Monoclinic Cd3ZnCrO6 from first principles

The starting structure is that of Ca3ZnMnO6 (R-3c), with Mn replaced by Cr, and Ca replaced by Cd.

VASP relaxed the atoms and the lattice in PBE+U, with PBE PAW potentials (O, Cr_pv, Zn, Cd), a 520 eV cutoff, Gaussian smearing of 0.05 eV, U = 3.7 eV on Cr d and 4×4×4 k-points along the computed cell's own vectors. r2SCAN was run once at that geometry, with no U, from the same starting spins. Its potential for Cr has the 3p shell in the core. The spins are collinear and spin–orbit coupling is left out, so no moment has an orbital part. An atom's moment is the part within a sphere round it, so the atoms' moments needn't add up to the cell's. In a test, such moments on V to Ni lay typically 0.2 to 0.4 μB from measured ordered moments. In a test, a search of spin orders like the one below ended with antiparallel spins for three in four known antiferromagnets, and with parallel ones for seven in eight ferromagnets.

Computing times, on virtual CPUs of a shared Intel Xeon server
Method | k-points | Work | Runs | Total CPU time
PBE+U (VASP) | 4×4×4 | 1 cell of 22 atoms, relaxed | 41 | 43 h
r2SCAN (VASP) | 4×4×4 | 1 cell of 22 atoms, fixed geometry | 1 | 88 min
A total includes any relaxation, mostly from another method's geometry, and further runs for band edges, spin states, other properties or references, whose cells and meshes can differ.

The PBE+U formation energy is against the pure elements, each relaxed by the same method but with no U on Cr. It includes the fitted corrections of Wang et al. (2021) that the Materials Project uses: −0.687 eV for each O and −1.999 eV for each Cr. In a test on known compounds, such values lay typically 0.05 eV per atom from measured enthalpies, and over 0.18 in one case of ten. It doesn't show whether the crystal is stable against other compounds.

The crystal is monoclinic (Cc). Its 22-atom cell in POSCAR format:
Cd3ZnCrO6
1.0
4.7607 2.694 3.5381
-4.7607 2.694 3.5381
0 -5.6391 3.7354
O Cr Zn Cd
12 2 2 6
Direct
0.2083 0.4373 0.4573
0.7877 0.56 0.5385
0.4745 0.4351 0.7874
0.4676 0.7907 0.5721
0.036 0.0015 0.7119
0.9371 0.7084 0.9573
0.2905 0.9677 0.0721
0.0598 0.2879 0.0385
0.9349 0.9746 0.2874
0.5408 0.2004 0.4464
0.5014 0.5361 0.2119
0.7002 0.041 0.9464
0.5021 0.4931 0.5167
0.993 0.0023 0.0167
0.7478 0.8075 0.7319
0.3073 0.248 0.2319
0.5862 0.8943 0.2539
0.1013 0.7525 0.4595
0.743 0.4106 0.026
0.3941 0.0863 0.7539
0.9104 0.2432 0.526
0.2524 0.6015 0.9595

Spin moments in μB, in the same order of atoms:
PBE+U: −0.06 −0.08 −0.05 −0.01 −0.03 −0.06 −0.01 −0.08 −0.05 −0.01 −0.03 −0.01 2.17 2.17 0.00 0.00 0.01 0.01 0.00 0.01 0.00 0.01
r2SCAN: −0.06 −0.09 −0.04 0.01 −0.02 −0.06 0.01 −0.09 −0.04 0.01 −0.02 0.01 2.11 2.11 0.01 0.01 0.01 0.01 0.01 0.01 0.01 0.01

Net spin moment of the 22-atom cell: PBE+U gives 4.00 μB, r2SCAN gives 3.99 μB
Formation energy: PBE+U gives −1.517 eV/atom
Volume: PBE+U gives 12.99 Å³ per atom

In PBE+U the state given has parallel spins, and a gap at the computed k-points. Its spins started with sizes of 4 μB on Cr. The crystal was first relaxed from a start with parallel spins, and one other pattern of signs was then tried at that geometry. The first state was taken further. The other had antiparallel spins that cancel, and lay 83 meV per atom of Cr above it. An order that wasn't tried may lie lower. While the symmetry was kept, the lowest of these states had partly filled d levels and no gap. So it was relaxed again with no symmetry, which lets the d orbitals fill otherwise. That lowered it by 44 meV per atom, and gave the structure and values here. The orders weren't compared again. Any distortions of under 0.02 Å were then averaged out. The crystal started in the space group R-3c and ended in Cc. That change may belong to this one state at 0 K, and need not be seen in a sample.